Orthorhombic Tl2PdFeF7 from first principles

The starting structure is that of Na2NiCrF7 (Imma), with Cr replaced by Fe, Ni replaced by Pd, and Na replaced by Tl.

Method
VASP relaxed the atoms and the lattice in PBE+U, with PBE PAW potentials (F, Fe_pv, Pd, Tl_d), a 520 eV cutoff, Gaussian smearing of 0.05 eV, U = 5.3 eV on Fe d and 4×4×4 k-points along the computed cell's own vectors. r2SCAN was run once at that geometry, with no U, from the same starting spins. The spins are collinear and spin–orbit coupling is left out, so no moment has an orbital part. An atom's moment is the part within a sphere round it, so the atoms' moments needn't add up to the cell's. In a test, such moments on V to Ni lay typically 0.2 to 0.4 μB from measured ordered moments. In a test, a search of spin orders like the one below ended with antiparallel spins for three in four known antiferromagnets, and with parallel ones for seven in eight ferromagnets.

Computing times, on virtual CPUs of a shared server
Method | k-points | Work | Runs | Total CPU time
PBE+U (VASP) | 4×4×4 | 1 cell of 22 atoms, relaxed | 4 | 4.4 h
r2SCAN (VASP) | 4×4×4 | 1 cell of 22 atoms, fixed geometry | 1 | 5.5 h
A total includes any relaxation, mostly from another method's geometry, and further runs for band edges, spin states, other properties or references, whose cells and meshes can differ.

The PBE+U formation energy is against the pure elements, each relaxed by the same method but with no U on Fe. It includes the fitted corrections of Wang et al. (2021) that the Materials Project uses: −0.462 eV for each F and −2.256 eV for each Fe. In a test on known compounds, such values lay typically 0.05 eV per atom from measured enthalpies, and over 0.18 in one case of ten. It doesn't show whether the crystal is stable against other compounds.

Results
Property | Method and value
Net spin moment of the 22-atom cell | PBE+U gives 6.00 μB, r2SCAN gives 6.00 μB
Formation energy | PBE+U gives −2.132 eV/atom
Volume | PBE+U gives 17.04 Å³ per atom

In PBE+U the state given has antiparallel spins that don't cancel, and a gap at the computed k-points. Its spins started with sizes of 5 μB on Fe. The crystal was first relaxed from a start with parallel spins, and one other pattern of signs was then tried at that geometry. The first state is the one given. The other had antiparallel spins that cancel, and lay 289 meV per atom of Fe above it. An order that wasn't tried may lie lower. The relaxation kept the symmetry of the atoms and their starting spins. Any distortions of under 0.02 Å were then averaged out.

Structure
The crystal is orthorhombic (Imma). Its 22-atom cell in fractional coordinates:
a, b, c = 8.035, 8.035, 8.035 Å; α, β, γ = 120.31°, 92.84°, 116.47°
F 0.7852 0.701 0.0842
F 0.6129 0.8629 0.75
F 0.4628 0.7517 0.0661
F 0.5372 0.2483 0.9339
F 0.1855 0.3967 0.4339
F 0.8145 0.6033 0.5661
F 0.1168 0.701 0.4158
F 0.2148 0.299 0.9158
F 0.3871 0.1371 0.25
F 0.1855 0.7517 0.7888
F 0.8145 0.2483 0.2112
F 0.4628 0.3967 0.7112
F 0.8832 0.299 0.5842
F 0.5372 0.6033 0.2888
Fe 0 0.5 0.5
Fe 0.5 0.5 0
Pd 0.5 0.5 0.5
Pd 0.5 0 0
Tl 0.5 0 0.5
Tl 0 0 0
Tl 0 0 0.5
Tl 0 0.5 0

Spin moments in μB, in the same order of atoms:
PBE+U: 0.08 −0.16 0.01 0.01 0.01 0.01 0.08 0.08 −0.16 0.01 0.01 0.01 0.08 0.01 4.37 4.37 −1.44 −1.44 0.00 0.00 0.00 0.00
r2SCAN: 0.10 −0.14 0.03 0.03 0.03 0.03 0.10 0.10 −0.14 0.03 0.03 0.03 0.10 0.03 4.23 4.23 −1.52 −1.52 0.01 0.01 0.01 0.01